Relaxed structures: HfZr2TiN4

The amount of S in HfZr2TiN4 was varied, by putting it in place of one N atom (next to 2 Hf, 1 Ti and 3 Zr) in cells of 32, 16 and 8 atoms. In each cell the atoms and the lattice relaxed.

S substituting for N (next to 2 Hf, 1 Ti and 3 Zr) in HfZr2TiN4 (P2/m), 6.25% S, relaxed in r2SCAN (our DFT code):
32
Lattice="0 -6.4367 0 3.6977 -3.2184 5.2601 -7.3801 0 5.2493" pbc="T T T"
Zr -3.69 -4.827 2.624
Zr -0.916 -3.218 2.597
Zr -3.69 -1.61 2.624
Zr -0.914 -6.437 2.659
N 0.002 -8.054 4.017
N -2.771 -6.437 3.999
S 2.681 -6.437 3.992
N -5.508 -4.849 4.001
N 0.002 -4.819 4.017
N -2.77 -3.218 3.994
N 2.784 -3.218 4.008
N -5.508 -1.587 4.001
Ti -4.581 -6.437 5.241
Ti 0.909 -3.218 5.249
Hf -7.305 -4.921 5.326
Hf -1.843 -4.809 5.253
Ti -4.624 -3.218 5.281
Hf -1.843 -1.627 5.253
Hf -7.305 -1.515 5.326
Ti 0.785 -6.437 5.431
N -6.484 -3.218 6.415
N 1.834 -8.068 6.525
N -6.396 -6.437 6.547
N -0.915 -6.437 6.506
N -3.692 -4.829 6.487
N 1.834 -4.805 6.525
N -0.895 -3.218 6.517
N -3.692 -1.608 6.487
Zr -2.64 -6.437 7.813
Zr -5.58 -4.691 7.777
Zr -5.58 -1.745 7.777
Zr -2.764 -3.218 7.862

S substituting for N (next to 2 Hf, 1 Ti and 3 Zr) in HfZr2TiN4 (P2/m), 6.25% S, relaxed in PBEsol (our DFT code):
32
Lattice="0 -6.3907 0 3.6728 -3.1953 5.2178 -7.3301 0 5.207" pbc="T T T"
Zr -0.905 -6.391 2.631
Zr -3.664 -4.797 2.604
Zr -0.921 -3.195 2.583
Zr -3.664 -1.593 2.604
N 0.012 -7.998 3.981
N -2.761 -6.391 3.963
S 2.664 -6.391 3.972
N -5.463 -4.808 3.968
N 0.012 -4.783 3.981
N -2.763 -3.195 3.957
N 2.75 -3.195 3.966
N -5.463 -1.583 3.968
Ti -4.561 -6.391 5.203
Hf -1.831 -4.778 5.21
Ti -4.583 -3.195 5.217
Ti 0.915 -3.195 5.214
Hf -1.831 -1.612 5.21
Hf -7.255 -4.89 5.281
Hf -7.255 -1.5 5.281
Ti 0.771 -6.391 5.364
N -3.673 -4.789 6.435
N -6.429 -3.195 6.381
N -3.673 -1.602 6.435
N 1.816 -8.005 6.467
N -6.342 -6.391 6.506
N -0.903 -6.391 6.465
N 1.816 -4.776 6.467
N -0.886 -3.195 6.465
Zr -5.538 -4.673 7.718
Zr -5.538 -1.718 7.718
Zr -2.636 -6.391 7.751
Zr -2.741 -3.195 7.809

S substituting for N (next to 2 Hf, 1 Ti and 3 Zr) in HfZr2TiN4 (P2/m), 12.5% S, relaxed in r2SCAN (our DFT code):
16
Lattice="-5.5911 3.2609 -0.0225 -5.5911 -3.2609 -0.0225 3.7488 0 5.3328" pbc="T T T"
Hf -5.515 -1.538 0.055
Hf -5.515 1.538 0.055
Ti -2.939 0 0.169
N -7.447 -1.632 1.248
N -10.218 0 1.222
N -4.676 0 1.22
N -7.447 1.632 1.248
Zr -3.767 -1.487 2.537
Zr -3.767 1.487 2.537
Zr -6.388 0 2.559
Zr -0.902 0 2.653
N -2.76 0 4.036
S 2.721 0 4.045
N 0.023 -1.631 4.055
N 0.023 1.631 4.055
Ti -4.644 0 5.276

S substituting for N (next to 2 Hf, 1 Ti and 3 Zr) in HfZr2TiN4 (P2/m), 12.5% S, relaxed in PBEsol (our DFT code):
16
Lattice="-5.5531 3.235 -0.019 -5.5531 -3.235 -0.019 3.7201 0 5.2837" pbc="T T T"
Hf -5.477 -1.523 0.053
Ti -2.926 0 0.144
Hf -5.477 1.523 0.053
N -7.406 -1.619 1.235
N -10.142 0 1.221
N -4.633 0 1.242
N -7.406 1.619 1.235
Zr -3.737 -1.495 2.523
Zr -6.365 0 2.544
Zr -3.737 1.495 2.523
Zr -0.901 0 2.627
N 0.032 -1.618 4.013
N -2.758 0 3.99
S 2.699 0 4.02
N 0.032 1.618 4.013
Ti -4.608 0 5.246

S substituting for N (next to 2 Hf, 1 Ti and 3 Zr) in HfZr2TiN4 (P2/m), 25% S, relaxed in r2SCAN (our DFT code):
8
Lattice="0 -3.3 0 -5.722 0 -0.0678 1.843 0 -5.4391" pbc="T T T"
Hf -3.704 -1.65 -5.358
Ti -1.153 0 -5.291
N -2.914 0 -4.206
N -0.032 -1.65 -4.137
Zr -2.036 -1.65 -2.981
Zr -4.667 0 -2.877
N -3.85 -1.65 -1.365
S -1.039 0 -1.32

S substituting for N (next to 2 Hf, 1 Ti and 3 Zr) in HfZr2TiN4 (P2/m), 25% S, relaxed in PBEsol (our DFT code):
8
Lattice="0 -3.269 0 -5.6747 0 -0.0651 1.8298 0 -5.3952" pbc="T T T"
Hf -3.678 -1.635 -5.313
Ti -1.144 0 -5.268
N -2.878 0 -4.159
N -0.042 -1.635 -4.113
Zr -2.015 -1.635 -2.944
Zr -4.639 0 -2.849
N -3.797 -1.635 -1.35
S -1.032 0 -1.306

S substituting for N (next to 2 Hf, 1 Ti and 3 Zr) in HfZr2TiN4 (P2/m), 25% S, relaxed in PBE (CP2K):
8
Lattice="0 -3.3081 0 -5.7353 0 -0.0689 1.8465 0 -5.4649" pbc="T T T"
Hf -3.713 -1.654 -5.388
Ti -1.146 0 -5.311
N -0.025 -1.654 -4.17
N -2.927 0 -4.239
Zr -2.039 -1.654 -2.989
Zr -4.687 0 -2.89
N -3.864 -1.654 -1.363
S -1.043 0 -1.32
